Relaxed structures: AuAl2

In AuAl2, one Au atom in 8 was replaced by Ni, Ag or Cd. All runs used one cell of 24 atoms, in which the atoms and the lattice relaxed.

AuAl2 (Fm-3m), relaxed in SOGGA11 (VASP):
{"group": "Fm-3m", "cell": {"a": 6.022}, "sites": [["Al", "8c", 0.25, 0.25, 0.25], ["Au", "4a", 0, 0, 0]]}

Ni substituting for Au in AuAl2 (Fm-3m), 1 in 8, relaxed in r2SCAN (VASP):
{"group": "Fm-3m", "cell": {"a": 11.927}, "sites": [["Al", "32f", 0.1181, 0.1181, 0.1181], ["Al", "32f", 0.1253, 0.1253, 0.3747], ["Au", "4b", 0, 0, 0.5], ["Au", "24d", 0, 0.25, 0.25], ["Ni", "4a", 0, 0, 0]]}

Ni substituting for Au in AuAl2 (Fm-3m), 1 in 8, relaxed in PBEsol (VASP):
{"group": "Fm-3m", "cell": {"a": 11.916}, "sites": [["Al", "32f", 0.1183, 0.1183, 0.1183], ["Al", "32f", 0.1254, 0.1254, 0.3746], ["Au", "4b", 0, 0, 0.5], ["Au", "24d", 0, 0.25, 0.25], ["Ni", "4a", 0, 0, 0]]}

Ni substituting for Au in AuAl2 (Fm-3m), 1 in 8, relaxed in SOGGA11 (VASP):
{"group": "Fm-3m", "cell": {"a": 11.981}, "sites": [["Al", "32f", 0.1197, 0.1197, 0.1197], ["Al", "32f", 0.1255, 0.1255, 0.3745], ["Au", "4b", 0, 0, 0.5], ["Au", "24d", 0, 0.25, 0.25], ["Ni", "4a", 0, 0, 0]]}

Ag substituting for Au in AuAl2 (Fm-3m), 1 in 8, relaxed in r2SCAN (VASP):
{"group": "Fm-3m", "cell": {"a": 12.022}, "sites": [["Ag", "4a", 0, 0, 0], ["Al", "32f", 0.125, 0.125, 0.375], ["Al", "32f", 0.1256, 0.1256, 0.1256], ["Au", "4b", 0, 0, 0.5], ["Au", "24d", 0, 0.25, 0.25]]}

Ag substituting for Au in AuAl2 (Fm-3m), 1 in 8, relaxed in PBEsol (VASP):
{"group": "Fm-3m", "cell": {"a": 12.011}, "sites": [["Ag", "4a", 0, 0, 0], ["Al", "32f", 0.125, 0.125, 0.375], ["Al", "32f", 0.1254, 0.1254, 0.1254], ["Au", "4b", 0, 0, 0.5], ["Au", "24d", 0, 0.25, 0.25]]}

Ag substituting for Au in AuAl2 (Fm-3m), 1 in 8, relaxed in SOGGA11 (VASP):
{"group": "Fm-3m", "cell": {"a": 12.063}, "sites": [["Ag", "4a", 0, 0, 0], ["Al", "32f", 0.1249, 0.1249, 0.3751], ["Al", "32f", 0.1263, 0.1263, 0.1263], ["Au", "4b", 0, 0, 0.5], ["Au", "24d", 0, 0.25, 0.25]]}

Cd substituting for Au in AuAl2 (Fm-3m), 1 in 8, relaxed in r2SCAN (VASP):
{"group": "Fm-3m", "cell": {"a": 12.068}, "sites": [["Al", "32f", 0.1244, 0.1244, 0.3756], ["Al", "32f", 0.1292, 0.1292, 0.1292], ["Au", "4b", 0, 0, 0.5], ["Au", "24d", 0, 0.25, 0.25], ["Cd", "4a", 0, 0, 0]]}

Cd substituting for Au in AuAl2 (Fm-3m), 1 in 8, relaxed in PBEsol (VASP):
{"group": "Fm-3m", "cell": {"a": 12.055}, "sites": [["Al", "32f", 0.1244, 0.1244, 0.3756], ["Al", "32f", 0.1291, 0.1291, 0.1291], ["Au", "4b", 0, 0, 0.5], ["Au", "24d", 0, 0.25, 0.25], ["Cd", "4a", 0, 0, 0]]}

Cd substituting for Au in AuAl2 (Fm-3m), 1 in 8, relaxed in SOGGA11 (VASP):
{"group": "Fm-3m", "cell": {"a": 12.118}, "sites": [["Al", "32f", 0.1241, 0.1241, 0.3759], ["Al", "32f", 0.1303, 0.1303, 0.1303], ["Au", "4b", 0, 0, 0.5], ["Au", "24d", 0, 0.25, 0.25], ["Cd", "4a", 0, 0, 0]]}
